Relaxed structures: HfZr2S3Se3

A uniaxial stress strained HfZr2S3Se3 along [11-20]. Positive strain is tensile. The atoms and the rest of the lattice relaxed, so that the only stress is the imposed one.

HfZr2S3Se3 (P3m1), relaxed in rev-vdW-DF2 (VASP):
{"group": "P3m1", "cell": {"a": 3.699, "c": 17.952}, "sites": [["Hf", "1a", 0, 0, 0.3396], ["S", "1b", "1/3", "2/3", 0.5797], ["S", "1c", "2/3", "1/3", 0.0851], ["S", "1c", "2/3", "1/3", 0.4169], ["Se", "1b", "1/3", "2/3", 0.2494], ["Se", "1b", "1/3", "2/3", 0.9145], ["Se", "1c", "2/3", "1/3", 0.7502], ["Zr", "1a", 0, 0, 0.0065], ["Zr", "1a", 0, 0, 0.6582]]}

HfZr2S3Se3 (P3m1), -1.5% uniaxial strain along [11-20], relaxed in r2SCAN+D3(BJ) (VASP):
{"group": "Cm", "cell": {"a": 6.448, "b": 3.656, "c": 18.093, "beta": 90.3}, "sites": [["Hf", "2a", 0.0001, 0, 0.3396], ["S", "2a", 0.1672, 0.5, 0.5804], ["S", "2a", 0.3329, 0, 0.0841], ["S", "2a", 0.333, 0, 0.4157], ["Se", "2a", 0.1665, 0.5, 0.2512], ["Se", "2a", 0.1665, 0.5, 0.9161], ["Se", "2a", 0.3336, 0, 0.7484], ["Zr", "2a", 0.0003, 0, 0.0064], ["Zr", "2a", 0.4998, 0.5, 0.6582]]}

HfZr2S3Se3 (P3m1), -1.5% uniaxial strain along [11-20], relaxed in rev-vdW-DF2 (VASP):
{"group": "Cm", "cell": {"a": 6.425, "b": 3.643, "c": 17.999, "beta": 90.29}, "sites": [["Hf", "2a", 0.0004, 0, 0.3396], ["S", "2a", 0.1671, 0.5, 0.5792], ["S", "2a", 0.3328, 0, 0.0855], ["S", "2a", 0.3331, 0, 0.4173], ["Se", "2a", 0.1666, 0.5, 0.9142], ["Se", "2a", 0.1667, 0.5, 0.2491], ["Se", "2a", 0.3333, 0, 0.7505], ["Zr", "2a", 0.0004, 0, 0.0065], ["Zr", "2a", 0.4995, 0.5, 0.6582]]}

HfZr2S3Se3 (P3m1), -3% uniaxial strain along [11-20], relaxed in r2SCAN+D3(BJ) (VASP):
{"group": "Cm", "cell": {"a": 6.466, "b": 3.601, "c": 18.138, "beta": 90.57}, "sites": [["Hf", "2a", 0.0006, 0, 0.3395], ["S", "2a", 0.1674, 0.5, 0.5801], ["S", "2a", 0.3325, 0, 0.0845], ["S", "2a", 0.333, 0, 0.416], ["Se", "2a", 0.1666, 0.5, 0.9158], ["Se", "2a", 0.1668, 0.5, 0.2508], ["Se", "2a", 0.3333, 0, 0.7487], ["Zr", "2a", 0.0006, 0, 0.0064], ["Zr", "2a", 0.4992, 0.5, 0.6582]]}

HfZr2S3Se3 (P3m1), -3% uniaxial strain along [11-20], relaxed in rev-vdW-DF2 (VASP):
{"group": "Cm", "cell": {"a": 6.444, "b": 3.588, "c": 18.043, "beta": 90.57}, "sites": [["Hf", "2a", 0.0008, 0, 0.3396], ["S", "2a", 0.1677, 0.5, 0.5788], ["S", "2a", 0.3322, 0, 0.0859], ["S", "2a", 0.3327, 0, 0.4177], ["Se", "2a", 0.1666, 0.5, 0.9139], ["Se", "2a", 0.1669, 0.5, 0.2488], ["Se", "2a", 0.3334, 0, 0.7508], ["Zr", "2a", 0.0007, 0, 0.0064], ["Zr", "2a", 0.4991, 0.5, 0.6582]]}

HfZr2S3Se3 (P3m1), -4.5% uniaxial strain along [11-20], relaxed in r2SCAN+D3(BJ) (VASP):
{"group": "Cm", "cell": {"a": 6.484, "b": 3.545, "c": 18.18, "beta": 90.83}, "sites": [["Hf", "2a", 0.0009, 0, 0.3395], ["S", "2a", 0.168, 0.5, 0.5797], ["S", "2a", 0.3319, 0, 0.0849], ["S", "2a", 0.3326, 0, 0.4164], ["Se", "2a", 0.1667, 0.5, 0.9154], ["Se", "2a", 0.1669, 0.5, 0.2505], ["Se", "2a", 0.3332, 0, 0.7491], ["Zr", "2a", 0.0009, 0, 0.0064], ["Zr", "2a", 0.4989, 0.5, 0.6582]]}

HfZr2S3Se3 (P3m1), -4.5% uniaxial strain along [11-20], relaxed in rev-vdW-DF2 (VASP):
{"group": "Cm", "cell": {"a": 6.46, "b": 3.532, "c": 18.084, "beta": 90.81}, "sites": [["Hf", "2a", 0.0011, 0, 0.3396], ["S", "2a", 0.1684, 0.5, 0.5783], ["S", "2a", 0.3315, 0, 0.0863], ["S", "2a", 0.3322, 0, 0.4181], ["Se", "2a", 0.1671, 0.5, 0.9135], ["Se", "2a", 0.1672, 0.5, 0.2484], ["Se", "2a", 0.3328, 0, 0.7512], ["Zr", "2a", 0.0011, 0, 0.0065], ["Zr", "2a", 0.4985, 0.5, 0.6582]]}

HfZr2S3Se3 (P3m1), -4.5% uniaxial strain along [11-20], other dimensions held, relaxed in r2SCAN+D3(BJ) (VASP):
{"group": "Cm", "cell": {"a": 6.429, "b": 3.545, "c": 18.044, "beta": 90.0}, "sites": [["Hf", "2a", 0.0006, 0, 0.6605], ["S", "2a", 0.1726, 0.5, 0.4213], ["S", "2a", 0.3274, 0, 0.9142], ["S", "2a", 0.3299, 0, 0.5827], ["Se", "2a", 0.1677, 0.5, 0.0854], ["Se", "2a", 0.1696, 0.5, 0.7504], ["Se", "2a", 0.3323, 0, 0.25], ["Zr", "2a", 0.0012, 0, 0.3418], ["Zr", "2a", 0.4987, 0.5, 0.9936]]}

HfZr2S3Se3 (P3m1), -4.5% uniaxial strain along [11-20], other dimensions held, relaxed in rev-vdW-DF2 (VASP):
{"group": "Cm", "cell": {"a": 6.406, "b": 3.532, "c": 17.946, "beta": 90.0}, "sites": [["Hf", "2a", 0.0005, 0, 0.6603], ["S", "2a", 0.1725, 0.5, 0.4227], ["S", "2a", 0.3278, 0, 0.9127], ["S", "2a", 0.3293, 0, 0.5809], ["Se", "2a", 0.1687, 0.5, 0.0875], ["Se", "2a", 0.1696, 0.5, 0.7525], ["Se", "2a", 0.3316, 0, 0.248], ["Zr", "2a", 0.0003, 0, 0.3419], ["Zr", "2a", 0.4999, 0.5, 0.9935]]}
